Relaxed structures: CeRuSi3

Films of CeRuSi3 with (100) faces were cut to different thicknesses. Each has the bulk's composition, and bare surfaces. The in-plane lattice was held at the bulk's, and all atoms relaxed.

CeRuSi3 (I4mm), relaxed in r2SCAN:
{"group": "I4mm", "cell": {"a": 4.174, "c": 9.945}, "sites": [["Ce", "2a", 0, 0, 0.9975], ["Ru", "2a", 0, 0, 0.659], ["Si", "2a", 0, 0, 0.4246], ["Si", "4b", 0, 0.5, 0.2671]]}

CeRuSi3 (I4mm), relaxed in PBEsol:
{"group": "I4mm", "cell": {"a": 4.145, "c": 9.891}, "sites": [["Ce", "2a", 0, 0, 0.9986], ["Ru", "2a", 0, 0, 0.658], ["Si", "2a", 0, 0, 0.4238], ["Si", "4b", 0, 0.5, 0.2674]]}

The (100) surface of CeRuSi3 (I4mm), 4.1 Å film, relaxed in r2SCAN:
10
Lattice="9.9453 0 0 0 4.1738 0 0 0 15.0724" pbc="T T F"
Si 2.718 0 6.403
Ru 1.516 2.087 6.439
Si 7.601 0 6.547
Si 9.019 2.087 6.485
Ce 5.156 2.087 6.757
Ce 0.183 0 8.315
Si 2.628 2.087 8.526
Si 4.046 0 8.587
Ru 6.489 0 8.634
Si 7.69 2.087 8.669

The (100) surface of CeRuSi3 (I4mm), 4.1 Å film, relaxed in PBEsol:
10
Lattice="9.8913 0 0 0 4.1448 0 0 0 15.0724" pbc="T T F"
Si 2.723 0 6.415
Ru 1.508 2.072 6.443
Si 7.536 0 6.532
Si 8.967 2.072 6.466
Ce 5.134 2.072 6.791
Ce 0.189 0 8.281
Si 2.591 2.072 8.541
Si 4.021 0 8.606
Ru 6.454 0 8.629
Si 7.668 2.072 8.657

The (100) surface of CeRuSi3 (I4mm), 6.2 Å film, relaxed in r2SCAN:
15
Lattice="9.9453 0 0 0 4.1738 0 0 0 17.1449" pbc="T T F"
Si 7.642 0 6.44
Si 2.667 0 6.529
Ru 1.558 2.087 6.54
Si 9.079 2.087 6.45
Ce 5.048 2.087 6.65
Ce 0.041 0 8.572
Si 4.193 0 8.572
Ru 6.545 0 8.572
Si 2.599 2.087 8.572
Si 7.689 2.087 8.572
Ce 5.048 2.087 10.495
Si 2.667 0 10.616
Ru 1.558 2.087 10.605
Si 7.642 0 10.705
Si 9.079 2.087 10.695

The (100) surface of CeRuSi3 (I4mm), 6.2 Å film, relaxed in PBEsol:
15
Lattice="9.8913 0 0 0 4.1448 0 0 0 17.1449" pbc="T T F"
Si 7.59 0 6.447
Si 2.657 0 6.538
Ru 1.538 2.072 6.544
Si 9.027 2.072 6.46
Ce 5.036 2.072 6.672
Ce 0.053 0 8.572
Si 4.161 0 8.572
Ru 6.501 0 8.572
Si 2.592 2.072 8.572
Si 7.653 2.072 8.572
Ce 5.036 2.072 10.473
Si 2.657 0 10.607
Ru 1.538 2.072 10.601
Si 7.59 0 10.698
Si 9.027 2.072 10.685

The (100) surface of CeRuSi3 (I4mm), 8.3 Å film, relaxed in r2SCAN:
20
Lattice="9.9453 0 0 0 4.1738 0 0 0 19.2173" pbc="T T F"
Si 7.665 0 6.449
Si 9.081 2.087 6.429
Si 2.672 0 6.519
Ru 1.55 2.087 6.533
Ce 5.026 2.087 6.683
Ce 0.016 0 8.504
Si 4.21 0 8.609
Ru 6.547 0 8.57
Si 2.623 2.087 8.557
Si 7.654 2.087 8.584
Si 2.681 0 10.633
Ru 1.575 2.087 10.647
Si 9.183 2.087 10.608
Si 7.596 0 10.66
Ce 4.989 2.087 10.713
Ce 0.054 0 12.534
Ru 6.523 0 12.684
Si 7.645 2.087 12.698
Si 4.108 0 12.789
Si 2.693 2.087 12.768

The (100) surface of CeRuSi3 (I4mm), 8.3 Å film, relaxed in PBEsol:
20
Lattice="9.8913 0 0 0 4.1448 0 0 0 19.2173" pbc="T T F"
Si 9.027 2.072 6.434
Si 2.665 0 6.547
Si 7.608 0 6.453
Ru 1.531 2.072 6.548
Ce 5.015 2.072 6.717
Ce 0.028 0 8.504
Si 4.179 0 8.628
Ru 6.504 0 8.568
Si 2.613 2.072 8.569
Si 7.619 2.072 8.578
Si 2.673 0 10.639
Si 7.559 0 10.648
Ru 1.559 2.072 10.649
Si 9.125 2.072 10.589
Ce 4.973 2.072 10.713
Ce 0.069 0 12.5
Ru 6.477 0 12.669
Si 7.611 2.072 12.671
Si 4.081 0 12.783
Si 2.663 2.072 12.764

The (100) surface of CeRuSi3 (I4mm), 10.4 Å film, relaxed in r2SCAN:
25
Lattice="9.9453 0 0 0 4.1738 0 0 0 21.2897" pbc="T T F"
Si 2.663 0 6.512
Si 7.638 0 6.453
Ru 1.532 2.087 6.511
Si 9.056 2.087 6.462
Ce 5.055 2.087 6.657
Ce 0.017 0 8.531
Si 2.616 2.087 8.521
Si 4.202 0 8.563
Ru 6.55 0 8.592
Si 7.657 2.087 8.63
Si 2.656 0 10.645
Si 7.67 0 10.645
Ru 1.614 2.087 10.645
Ce 4.935 2.087 10.645
Si 9.251 2.087 10.645
Si 4.202 0 12.727
Ru 6.55 0 12.697
Si 7.657 2.087 12.66
Ce 0.017 0 12.758
Si 2.616 2.087 12.769
Ce 5.055 2.087 14.633
Si 2.663 0 14.778
Si 7.638 0 14.837
Ru 1.532 2.087 14.779
Si 9.056 2.087 14.828

The (100) surface of CeRuSi3 (I4mm), 10.4 Å film, relaxed in PBEsol:
25
Lattice="9.8913 0 0 0 4.1448 0 0 0 21.2897" pbc="T T F"
Si 2.653 0 6.537
Si 7.578 0 6.472
Ru 1.51 2.072 6.528
Si 9 2.072 6.482
Ce 5.043 2.072 6.695
Ce 0.028 0 8.54
Si 2.606 2.072 8.533
Si 4.171 0 8.583
Ru 6.507 0 8.606
Si 7.622 2.072 8.64
Si 2.647 0 10.645
Si 7.64 0 10.645
Ru 1.601 2.072 10.645
Ce 4.922 2.072 10.645
Si 9.198 2.072 10.645
Si 7.622 2.072 12.65
Ce 0.028 0 12.749
Si 4.171 0 12.706
Ru 6.507 0 12.684
Si 2.606 2.072 12.757
Ce 5.043 2.072 14.595
Si 2.653 0 14.753
Si 7.578 0 14.818
Ru 1.51 2.072 14.762
Si 9 2.072 14.808
